Relaxed structures: MgCdHg2S4

In MgCdHg2S4, a fraction x of the Hg atoms was replaced by Zn. Every composition used one cell of 8 atoms with 2 of these sites, and the atoms and the lattice relaxed.

MgCdHg2S4 (I-42m), relaxed in PBEsol (VASP):
{"group": "I-42m", "cell": {"a": 5.832, "c": 11.54}, "sites": [["Cd", "2b", 0, 0, 0.5], ["Hg", "4d", 0, 0.5, 0.25], ["Mg", "2a", 0, 0, 0], ["S", "8i", 0.2443, 0.2443, 0.8794]]}

MgCdHg2S4 (I-42m), relaxed in r2SCAN0 (VASP):
{"group": "I-42m", "cell": {"a": 5.838, "c": 11.568}, "sites": [["Cd", "2b", 0, 0, 0.5], ["Hg", "4d", 0, 0.5, 0.25], ["Mg", "2a", 0, 0, 0], ["S", "8i", 0.2427, 0.2427, 0.8795]]}

MgCdZnHgS4 (I-4), relaxed in r2SCAN0 (VASP):
{"group": "I-4", "cell": {"a": 5.703, "c": 11.319}, "sites": [["Cd", "2b", 0, 0, 0.5], ["Hg", "2c", 0, 0.5, 0.25], ["Mg", "2a", 0, 0, 0], ["S", "8g", 0.2262, 0.2585, 0.8726], ["Zn", "2d", 0, 0.5, 0.75]]}

MgCdZn2S4 (I-42m), relaxed in PBEsol (VASP):
{"group": "I-42m", "cell": {"a": 5.514, "c": 11.224}, "sites": [["Cd", "2b", 0, 0, 0.5], ["Mg", "2a", 0, 0, 0], ["S", "8i", 0.2434, 0.2434, 0.8649], ["Zn", "4d", 0, 0.5, 0.25]]}

MgCdZn2S4 (I-42m), relaxed in r2SCAN0 (VASP):
{"group": "I-42m", "cell": {"a": 5.546, "c": 11.217}, "sites": [["Cd", "2b", 0, 0, 0.5], ["Mg", "2a", 0, 0, 0], ["S", "8i", 0.2421, 0.2421, 0.8658], ["Zn", "4d", 0, 0.5, 0.25]]}
